Relaxed structures: InAu2Sb

Films of InAu2Sb with (100) faces were cut to different thicknesses. Each has the bulk's composition, and bare surfaces. Indices refer to the conventional cell of the ordered crystal (Pmmn). The in-plane lattice was held at the bulk's, and all atoms relaxed.

The (100) surface of InAu2Sb (Pmmn), 4.3 Å film, relaxed in PBEsol (VASP):
8
Lattice="5.5175 0 0 0 7.4198 0 0 0 15.1745" pbc="T T F"
Sb 0 7.404 5.675
In 2.759 3.716 6.829
Au 1.379 1.426 7.574
Au 4.138 1.426 7.574
Au 1.38 5.993 7.601
Au 4.138 5.993 7.601
In 0 3.704 8.346
Sb 2.759 0.016 9.499

The (100) surface of InAu2Sb (Pmmn), 6.5 Å film, relaxed in PBEsol (VASP):
12
Lattice="5.5175 0 0 0 7.4198 0 0 0 17.3489" pbc="T T F"
Sb 0 6.792 6.372
Au 1.364 1.799 6.621
Au 4.153 1.799 6.621
In 2.759 4.233 6.687
Sb 2.759 0.627 8.674
In 0 3.23 8.674
Au 1.359 5.689 8.674
Au 4.158 5.689 8.674
Au 1.364 1.799 10.728
Au 4.153 1.799 10.728
In 2.759 4.233 10.662
Sb 0 6.792 10.977

The (100) surface of InAu2Sb (Pmmn), 8.7 Å film, relaxed in PBEsol (VASP):
16
Lattice="5.5175 0 0 0 7.4198 0 0 0 19.5234" pbc="T T F"
Sb 0 6.792 6.456
In 2.759 4.198 6.558
Au 1.349 1.807 6.672
Au 4.168 1.807 6.672
Au 1.385 5.607 8.599
Au 4.133 5.607 8.599
Sb 2.759 0.647 8.712
In 0 3.153 8.804
In 2.759 4.267 10.719
Sb 0 6.773 10.812
Au 1.374 1.812 10.925
Au 4.144 1.812 10.925
Au 1.41 5.612 12.851
Au 4.108 5.612 12.851
In 0 3.221 12.965
Sb 2.759 0.628 13.068
